Orthorhombic Ga3BNP3 from first principles

Ga3BNP3 was modelled from Ga3AlNAs3 (Pmm2; itself made from GaAs by substitution) by replacing As by P, then replacing Al by B.

r2SCAN: meta-GGA DFT (VASP), gave the structure
PBEsol: plane-wave DFT (VASP), relaxed for itself
SevenNet-l3i5: machine-learned potential, relaxed for itself
TPSS: meta-GGA DFT (VASP), at the r2SCAN geometry

Computing times, on virtual CPUs of a shared Intel Xeon server
Method | k-points | One run
r2SCAN (VASP) | 10×9×4 | 2.9 min on 2 CPUs
PBEsol (VASP) | 10×9×4 | 2.5 min on 1 CPU
TPSS (VASP) | 10×9×4 | 22 min on 1 CPU
SevenNet-l3i5 | n/a | under 1 s on 1 CPU
One run is the wall time to compute the 8-atom cell from scratch, at fixed geometry with those k-points, plus any analysis of its bands, orbitals and charges, which differs between methods.

A machine-learned potential finds that this structure, once disturbed, distorts and gains at least 199 meV per atom. The formation energy's elemental references include orthorhombic P. The density of states is a broadened average over interpolated bands, and can be 20% or more from the value at the Fermi level itself.

The crystal is orthorhombic (Pmm2). Its primitive cell in POSCAR format:
Ga3BNP3
1.0
3.5627 0 0
0 3.51 0
0 0 10.1469
N B Ga P
1 1 3 3
Direct
0.5 0 0.8966
0 0 0.9791
0.5 0.5 0.223
0 0 0.5093
0.5 0.5 0.7957
0.5 0 0.3659
0 0.5 0.652
0 0.5 0.0785

Property | Method and value
Band gap (eV) | r2SCAN gives 0.08, PBEsol gives 0.00, TPSS gives 0.00
Formation energy (eV/atom) | r2SCAN gives −0.135, PBEsol gives −0.076, SevenNet-l3i5 gives −0.074
Volume per atom (Å³) | r2SCAN gives 15.86, PBEsol gives 15.67, SevenNet-l3i5 gives 15.69
Density of states at E_F (states/eV per atom) | PBEsol gives 0.04, TPSS gives 0.02
Highest phonon at Γ (cm⁻¹) | PBEsol gives 675, SevenNet-l3i5 gives 661

At 0 K, r2SCAN finds a vibration that is very soft or unstable.